Relaxed structures: BaS

The amount of Sb in strained BaS was varied, by putting it in place of one S atom in cells of 32, 16 and 8 atoms. In each cell the atoms and the lattice normal to the strained plane relaxed.

BaS (I4/mmm), under +1% of biaxial strain in the (001) plane, relaxed in PBEsol (GPAW):
{"group": "I4/mmm", "cell": {"a": 4.544, "c": 6.329}, "sites": [["Ba", "2a", 0, 0, 0], ["S", "2b", 0, 0, 0.5]]}

Sb substituting for S in BaS (I4/mmm), under +1% of biaxial strain in the (001) plane, 6.25% Sb, spin-polarized, relaxed in PBEsol (GPAW):
{"group": "I4/mmm", "cell": {"a": 12.851, "c": 12.753}, "sites": [["Ba", "4d", 0, 0.5, 0.25], ["Ba", "4e", 0, 0, 0.2601], ["Ba", "8f", 0.25, 0.25, 0.25], ["Ba", "8i", 0, 0.2605, 0], ["Ba", "8j", 0, 0.2502, 0.5], ["S", "2b", 0, 0, 0.5], ["S", "4c", 0, 0.5, 0], ["S", "8h", 0.2483, 0.2483, 0.5], ["S", "16n", 0, 0.2513, 0.2513], ["Sb", "2a", 0, 0, 0]]}

Sb substituting for S in BaS (I4/mmm), under +1% of biaxial strain in the (001) plane, 12.5% Sb, spin-polarized, relaxed in PBEsol (GPAW):
{"group": "I4/mmm", "cell": {"a": 9.087, "c": 12.878}, "sites": [["Ba", "4d", 0, 0.5, 0.25], ["Ba", "4e", 0, 0, 0.2581], ["Ba", "8h", 0.2418, 0.2418, 0.5], ["S", "2b", 0, 0, 0.5], ["S", "4c", 0, 0.5, 0], ["S", "8f", 0.25, 0.25, 0.25], ["Sb", "2a", 0, 0, 0]]}

Sb substituting for S in BaS (I4/mmm), under +1% of biaxial strain in the (001) plane, 25% Sb, relaxed in PBEsol (GPAW):
8
Lattice="4.5436 -4.5436 0 4.5436 4.5436 0 4.5436 0 6.5729" pbc="T T T"
S 2.272 -2.272 0
S 2.272 2.272 0
Ba 9.087 0 0.196
Ba 6.815 -2.272 3.286
Sb 4.544 0 3.287
S 9.087 0 3.286
Ba 6.815 2.272 3.286
Ba 9.087 0 6.377
